Orthorhombic Al4P3Bi from first principles

This crystal was modelled from In4P3Sb (Amm2; itself made from In4P3As by substitution) by replacing In by Al, then replacing Sb by Bi.

VASP relaxed the cell in PBE, with PBE PAW potentials (Al, P, Bi_d), a 450 eV cutoff, Gaussian smearing of 0.02 eV. That geometry also served for the hybrid B3LYP (PySCF). A copy was also relaxed with the machine-learned potential PET-OMAD-S and r2SCAN (VASP).

Computing times, on virtual CPUs of a shared server
Method | k-points | One run
PBE (VASP) | 7×4×4 | not given
r2SCAN (VASP) | 7×4×4 | not given
B3LYP (PySCF) | 4×2×2 | 12 min on 1 CPU
PET-OMAD-S | n/a | under 1 s on 1 CPU
One run is the wall time to compute the 8-atom cell from scratch, at fixed geometry with those k-points, plus any analysis of its bands, orbitals and charges, which differs between methods.

Spin-orbit coupling is left out of the properties listed below, though the crystal holds Bi. The formation energy's elemental references include orthorhombic P.

Orthorhombic, Amm2 (No. 38), with a = 4.037 Å, b = 8.108 Å, c = 11.464 Å
P 4d (0, 0.248, 0.1255), 2b (1/2, 0, 0.8743)
Al 2a (0, 0, 0.9979), 4e (1/2, 0.268, 0.2416), 2a (0, 0, 0.5201)
Bi 2b (1/2, 0, 0.3736)

At 0 K, PBE finds no imaginary vibration at the zone centre.

Band gap (eV): PBE gives 0.00, B3LYP gives 1.06, r2SCAN gives 0.12
Formation energy (eV/atom): PBE gives −0.354, PET-OMAD-S gives −0.314, r2SCAN gives −0.456
Volume per atom (Å³): PBE gives 23.45, PET-OMAD-S gives 22.80, r2SCAN gives 22.96
Bulk modulus (GPa): PBE gives 66, PET-OMAD-S gives 67
Shear modulus (GPa): PBE gives 37, PET-OMAD-S gives 32
Debye temperature from elasticity (K): PBE gives 369, PET-OMAD-S gives 341
Highest TO phonon at Γ (cm⁻¹): PBE gives 417, PET-OMAD-S gives 429, r2SCAN gives 432

It has no band gap in PBE.